Relaxed structures: Be2Ir4GaAl

Biaxial strain was applied to Be2Ir4GaAl in the (0001) plane. Positive strain is tensile. Indices refer to the conventional cell of the ordered crystal (R-3m). On the cubic axes of the simpler crystal in which Al and Ga aren't told apart, (0001) is of the type {111}. The atoms and the rest of the lattice relaxed, so that the only stress is the imposed one.

Be2Ir4GaAl (R-3m), -1.6% biaxial strain in the (0001) plane, relaxed in r2SCAN (VASP):
{"group": "R-3m", "cell": {"a": 4.052, "c": 20.501}, "sites": [["Al", "3b", 0, 0, 0.5], ["Be", "6c", 0, 0, 0.2473], ["Ga", "3a", 0, 0, 0], ["Ir", "6c", 0, 0, 0.1248], ["Ir", "6c", 0, 0, 0.3762]]}

Be2Ir4GaAl (R-3m), -1.6% biaxial strain in the (0001) plane, relaxed in PBEsol (VASP):
{"group": "R-3m", "cell": {"a": 4.041, "c": 20.447}, "sites": [["Al", "3b", 0, 0, 0.5], ["Be", "6c", 0, 0, 0.2475], ["Ga", "3a", 0, 0, 0], ["Ir", "6c", 0, 0, 0.1246], ["Ir", "6c", 0, 0, 0.3762]]}

Be2Ir4GaAl (R-3m), -0.8% biaxial strain in the (0001) plane, relaxed in r2SCAN (VASP):
{"group": "R-3m", "cell": {"a": 4.085, "c": 20.336}, "sites": [["Al", "3b", 0, 0, 0.5], ["Be", "6c", 0, 0, 0.2475], ["Ga", "3a", 0, 0, 0], ["Ir", "6c", 0, 0, 0.125], ["Ir", "6c", 0, 0, 0.3758]]}

Be2Ir4GaAl (R-3m), -0.8% biaxial strain in the (0001) plane, relaxed in PBEsol (VASP):
{"group": "R-3m", "cell": {"a": 4.074, "c": 20.281}, "sites": [["Al", "3b", 0, 0, 0.5], ["Be", "6c", 0, 0, 0.2477], ["Ga", "3a", 0, 0, 0], ["Ir", "6c", 0, 0, 0.1249], ["Ir", "6c", 0, 0, 0.3758]]}

Be2Ir4GaAl (R-3m), +0.8% biaxial strain in the (0001) plane, relaxed in r2SCAN (VASP):
{"group": "R-3m", "cell": {"a": 4.151, "c": 20.053}, "sites": [["Al", "3b", 0, 0, 0.5], ["Be", "6c", 0, 0, 0.2479], ["Ga", "3a", 0, 0, 0], ["Ir", "6c", 0, 0, 0.1255], ["Ir", "6c", 0, 0, 0.375]]}

Be2Ir4GaAl (R-3m), +0.8% biaxial strain in the (0001) plane, relaxed in PBEsol (VASP):
{"group": "R-3m", "cell": {"a": 4.14, "c": 19.994}, "sites": [["Al", "3b", 0, 0, 0.5], ["Be", "6c", 0, 0, 0.248], ["Ga", "3a", 0, 0, 0], ["Ir", "6c", 0, 0, 0.1254], ["Ir", "6c", 0, 0, 0.3749]]}

Be2Ir4GaAl (R-3m), +1.6% biaxial strain in the (0001) plane, relaxed in r2SCAN (VASP):
{"group": "R-3m", "cell": {"a": 4.184, "c": 19.93}, "sites": [["Al", "3b", 0, 0, 0.5], ["Be", "6c", 0, 0, 0.248], ["Ga", "3a", 0, 0, 0], ["Ir", "6c", 0, 0, 0.1257], ["Ir", "6c", 0, 0, 0.3746]]}

Be2Ir4GaAl (R-3m), +1.6% biaxial strain in the (0001) plane, relaxed in PBEsol (VASP):
{"group": "R-3m", "cell": {"a": 4.172, "c": 19.872}, "sites": [["Al", "3b", 0, 0, 0.5], ["Be", "6c", 0, 0, 0.2482], ["Ga", "3a", 0, 0, 0], ["Ir", "6c", 0, 0, 0.1257], ["Ir", "6c", 0, 0, 0.3745]]}

Be2Ir4GaAl (R-3m), +1.6% biaxial strain in the (0001) plane, other dimensions held, relaxed in r2SCAN (VASP):
{"group": "R-3m", "cell": {"a": 4.184, "c": 20.187}, "sites": [["Al", "3b", 0, 0, 0.5], ["Be", "6c", 0, 0, 0.2477], ["Ga", "3a", 0, 0, 0], ["Ir", "6c", 0, 0, 0.1255], ["Ir", "6c", 0, 0, 0.375]]}

Be2Ir4GaAl (R-3m), +1.6% biaxial strain in the (0001) plane, other dimensions held, relaxed in PBEsol (VASP):
{"group": "R-3m", "cell": {"a": 4.172, "c": 20.13}, "sites": [["Al", "3b", 0, 0, 0.5], ["Be", "6c", 0, 0, 0.2479], ["Ga", "3a", 0, 0, 0], ["Ir", "6c", 0, 0, 0.1254], ["Ir", "6c", 0, 0, 0.3748]]}
